Computed properties of Ta2Zn2C (R-3m)

Ta2Zn2C was modelled from Ti2Au2C (R-3m) by replacing Ti by Ta, then replacing Au by Zn.

Method
The geometry is from r2SCAN (our DFT code, 500 eV cutoff) under symmetry constraints. Values from PBEsol (our DFT code), the machine-learned potential SevenNet-l3i5 and BEEF-vdW (VASP) follow a separate relaxation.

Computing times, on virtual CPUs of a shared AMD EPYC server
Method | k-points | One run
r2SCAN (our DFT code) | 14×14×14 | 1.7 min on 1 CPU
PBEsol (our DFT code) | 14×14×14 | 56 s on 1 CPU
BEEF-vdW (VASP) | 14×14×14 | not given
r2SCAN+SOC (our DFT code) | 14×14×14 | 1.8 min on 2 CPUs
SevenNet-l3i5 | n/a | under 1 s on 1 CPU
One run is the wall time to compute the 5-atom cell from scratch, at fixed geometry with those k-points, plus any analysis of its bands, orbitals and charges, which differs between methods.

The formation energy's elemental references include diamond-cubic C. BEEF-vdW is a GGA with nonlocal correlation for dispersion forces, fitted with surface chemistry in mind. The density of states is a broadened average over interpolated bands, and can be 20% or more from the value at the Fermi level itself.

Structure
The crystal is trigonal (R-3m). Its primitive cell in POSCAR format:
Ta2Zn2C
1.0
3.0296 0 0
-1.5148 -2.6237 0
0 1.7492 -9.148
C Ta Zn
1 2 2
Direct
0 0 0
0.6204 0.2409 0.8613
0.3796 0.7591 0.1387
0.8718 0.7436 0.6154
0.1282 0.2564 0.3846

Stability
At 0 K, PBEsol finds no imaginary vibration at the zone centre.

Properties
Property | r2SCAN | PBEsol | SevenNet-l3i5 | BEEF-vdW
Formation energy (eV/atom) | −0.262 | −0.252 | −0.237 | −0.235
Volume per atom (Å³) | 14.54 | 14.31 | 14.88 | 15.08
Bulk modulus (GPa) | 143 | 146 | 127 | n/a
Density of states at E_F (states/eV per atom) | 0.37 | 0.40 | n/a | 0.41
Shear modulus (GPa) | 36 | 39 | 39 | n/a
Debye temperature from elasticity (K) | 243 | 253 | 252 | n/a
Highest phonon at Γ (cm⁻¹) | n/a | 700 | 575 | n/a

It has no band gap in r2SCAN, and the states at the Fermi level are mainly Ta d.